Relaxed structures: In6N3PAs2

Films of In6N3PAs2 with (10-10) faces were cut to different thicknesses. Each has the bulk's composition, and bare surfaces. Indices refer to the conventional cell of the ordered crystal (P31m). On the hexagonal axes of the simpler crystal in which P and As aren't told apart, (10-10) is of the type {11-20}. The in-plane lattice was held at the bulk's, and all atoms relaxed.

In6N3PAs2 (P31m), relaxed in r2SCAN+D4:
{"group": "P31m", "cell": {"a": 6.687, "c": 6.477}, "sites": [["As", "2b", "1/3", "2/3", 0.6322], ["In", "1a", 0, 0, 0.0258], ["In", "2b", "1/3", "2/3", 0.0379], ["In", "3c", 0, 0.6741, 0.4543], ["N", "3c", 0, 0.6692, 0.1203], ["P", "1a", 0, 0, 0.6301]]}

The (10-10) surface of In6N3PAs2 (P31m), 5.8 Å film, relaxed in r2SCAN:
12
Lattice="6.7127 0 0 0 6.4908 0 0 0 16.8471" pbc="T T F"
As 6.468 2.438 5.994
In 2 3.519 6.668
N 2.192 5.579 6.775
In 0.336 0.041 6.863
P 3.414 2.342 8.424
In 5.722 3.422 8.424
N 5.669 5.647 8.424
In 3.483 6.197 8.424
In 0.336 0.041 9.984
N 2.192 5.579 10.072
In 2 3.519 10.179
As 6.468 2.438 10.853

The (10-10) surface of In6N3PAs2 (P31m), 5.8 Å film, relaxed in PBEsol:
12
Lattice="6.6634 0 0 0 6.507 0 0 0 16.8471" pbc="T T F"
As 6.406 2.439 6.002
In 1.974 3.531 6.692
N 2.186 5.592 6.762
In 0.34 0.05 6.876
P 3.395 2.339 8.424
In 5.691 3.435 8.424
N 5.627 5.658 8.424
In 3.457 6.209 8.424
In 0.34 0.05 9.972
N 2.186 5.592 10.085
In 1.974 3.531 10.155
As 6.406 2.439 10.845

The (10-10) surface of In6N3PAs2 (P31m), 5.8 Å film, relaxed in r2SCAN+D4:
12
Lattice="6.6878 0 0 0 6.4758 0 0 0 16.8471" pbc="T T F"
As 6.435 2.434 5.993
In 1.994 3.509 6.664
N 2.188 5.567 6.773
In 0.333 0.042 6.861
P 3.399 2.334 8.424
In 5.702 3.413 8.424
N 5.65 5.634 8.424
In 3.473 6.182 8.424
In 0.333 0.042 9.986
N 2.188 5.567 10.074
In 1.994 3.509 10.183
As 6.435 2.434 10.854

The (10-10) surface of In6N3PAs2 (P31m), 11.5 Å film, relaxed in r2SCAN:
24
Lattice="6.7127 0 0 0 6.4908 0 0 0 22.6178" pbc="T T F"
As 6.502 2.456 5.772
In 1.888 3.597 6.723
In 0.242 0.243 7.125
N 2.002 5.607 7.183
In 5.627 3.535 8.068
P 3.417 2.378 8.283
N 5.596 5.679 8.52
In 3.437 6.271 8.608
As 0.034 2.339 10.136
In 2.377 3.409 10.346
In 0.113 6.143 10.38
N 2.331 5.597 10.456
N 5.687 5.597 12.161
In 3.469 6.143 12.238
In 5.733 3.409 12.271
As 3.39 2.339 12.482
In 0.081 6.271 14.009
N 2.24 5.679 14.098
P 0.06 2.378 14.335
In 2.271 3.535 14.55
N 5.358 5.607 15.435
In 3.598 0.243 15.492
In 5.244 3.597 15.895
As 3.145 2.456 16.846

The (10-10) surface of In6N3PAs2 (P31m), 11.5 Å film, relaxed in PBEsol:
24
Lattice="6.6634 0 0 0 6.507 0 0 0 22.6178" pbc="T T F"
As 6.448 2.463 5.787
In 1.861 3.611 6.773
In 0.247 0.268 7.158
N 1.994 5.629 7.189
In 5.586 3.553 8.071
P 3.394 2.376 8.309
N 5.556 5.692 8.529
In 3.413 6.286 8.627
As 0.027 2.329 10.124
In 2.361 3.414 10.362
In 0.116 6.147 10.379
N 2.315 5.601 10.462
N 5.647 5.601 12.156
In 3.447 6.147 12.239
In 5.692 3.414 12.256
As 3.359 2.329 12.494
In 0.082 6.286 13.991
N 2.224 5.692 14.089
P 0.062 2.376 14.308
In 2.254 3.553 14.547
N 5.326 5.629 15.428
In 3.578 0.268 15.46
In 5.193 3.611 15.845
As 3.117 2.463 16.831

The (10-10) surface of In6N3PAs2 (P31m), 11.5 Å film, relaxed in r2SCAN+D4:
24
Lattice="6.6878 0 0 0 6.4758 0 0 0 22.6178" pbc="T T F"
As 6.47 2.453 5.776
In 1.883 3.588 6.727
In 0.239 0.246 7.132
N 1.996 5.595 7.19
In 5.607 3.528 8.075
P 3.403 2.37 8.291
N 5.577 5.666 8.529
In 3.426 6.257 8.618
As 0.031 2.33 10.137
In 2.368 3.4 10.35
In 0.115 6.128 10.382
N 2.322 5.583 10.46
N 5.666 5.583 12.158
In 3.459 6.128 12.236
In 5.712 3.4 12.267
As 3.375 2.33 12.48
In 0.082 6.257 14
N 2.233 5.666 14.089
P 0.059 2.37 14.327
In 2.263 3.528 14.543
N 5.34 5.595 15.427
In 3.583 0.246 15.485
In 5.227 3.588 15.891
As 3.126 2.453 16.842

The (10-10) surface of In6N3PAs2 (P31m), 17.3 Å film, relaxed in r2SCAN:
36
Lattice="6.7127 0 0 0 6.4908 0 0 0 28.3885" pbc="T T F"
As 6.438 2.523 5.776
In 1.827 3.71 6.657
In 0.191 0.357 7.238
N 1.928 5.678 7.279
P 3.38 2.434 8.143
In 5.573 3.63 8.063
N 5.55 5.746 8.632
In 3.389 6.353 8.68
As 0.013 2.352 10.067
In 2.333 3.472 10.185
N 2.3 5.628 10.53
In 0.084 6.174 10.507
As 3.424 2.284 12.177
In 5.729 3.38 12.225
N 5.688 5.567 12.347
In 3.45 6.131 12.351
P 0.079 2.284 14.194
In 2.311 3.382 14.194
N 2.311 5.562 14.194
In 0.109 6.186 14.194
N 5.688 5.567 16.041
In 3.45 6.131 16.037
As 3.424 2.284 16.211
In 5.729 3.38 16.164
N 2.3 5.628 17.858
In 0.084 6.174 17.881
In 2.333 3.472 18.203
As 0.013 2.352 18.322
In 3.389 6.353 19.709
N 5.55 5.746 19.757
P 3.38 2.434 20.246
In 5.573 3.63 20.326
N 1.928 5.678 21.11
In 0.191 0.357 21.15
In 1.827 3.71 21.731
As 6.438 2.523 22.612

The (10-10) surface of In6N3PAs2 (P31m), 17.3 Å film, relaxed in PBEsol:
36
Lattice="6.6634 0 0 0 6.507 0 0 0 28.3885" pbc="T T F"
As 6.377 2.539 5.814
In 1.799 3.736 6.71
In 0.196 0.391 7.29
N 1.923 5.712 7.299
In 5.532 3.658 8.089
P 3.355 2.437 8.169
N 5.512 5.767 8.661
In 3.366 6.375 8.714
As 0.003 2.339 10.076
In 2.315 3.485 10.199
N 2.286 5.637 10.548
In 0.086 6.175 10.526
As 3.392 2.27 12.18
In 5.692 3.385 12.233
N 5.649 5.569 12.359
In 3.432 6.129 12.363
P 0.075 2.271 14.194
In 2.3 3.387 14.194
N 2.296 5.563 14.194
In 0.113 6.188 14.194
N 5.649 5.569 16.03
In 3.432 6.129 16.025
As 3.392 2.27 16.209
In 5.692 3.385 16.156
N 2.286 5.637 17.84
In 0.086 6.175 17.863
In 2.315 3.485 18.19
As 0.003 2.339 18.313
N 5.512 5.767 19.728
In 3.366 6.375 19.674
P 3.355 2.437 20.219
In 5.532 3.658 20.299
In 0.196 0.391 21.098
N 1.923 5.712 21.09
In 1.799 3.736 21.679
As 6.377 2.539 22.574

The (10-10) surface of In6N3PAs2 (P31m), 17.3 Å film, relaxed in r2SCAN+D4:
36
Lattice="6.6878 0 0 0 6.4758 0 0 0 28.3885" pbc="T T F"
As 6.406 2.522 5.792
In 1.821 3.703 6.669
In 0.188 0.364 7.259
N 1.921 5.667 7.301
In 5.553 3.626 8.079
P 3.366 2.427 8.158
N 5.529 5.735 8.653
In 3.377 6.342 8.702
As 0.012 2.342 10.076
In 2.325 3.465 10.196
N 2.292 5.615 10.545
In 0.085 6.159 10.521
As 3.411 2.273 12.181
In 5.709 3.37 12.23
N 5.668 5.552 12.355
In 3.441 6.113 12.359
P 0.079 2.273 14.194
In 2.305 3.371 14.194
N 2.303 5.546 14.194
In 0.111 6.168 14.194
N 5.668 5.552 16.033
In 3.441 6.113 16.029
As 3.411 2.273 16.208
In 5.709 3.37 16.159
N 2.292 5.615 17.843
In 0.085 6.159 17.867
In 2.325 3.465 18.193
As 0.012 2.342 18.312
N 5.529 5.735 19.735
In 3.377 6.342 19.687
P 3.366 2.427 20.231
In 5.553 3.626 20.309
In 0.188 0.364 21.129
N 1.921 5.667 21.088
In 1.821 3.703 21.719
As 6.406 2.522 22.597
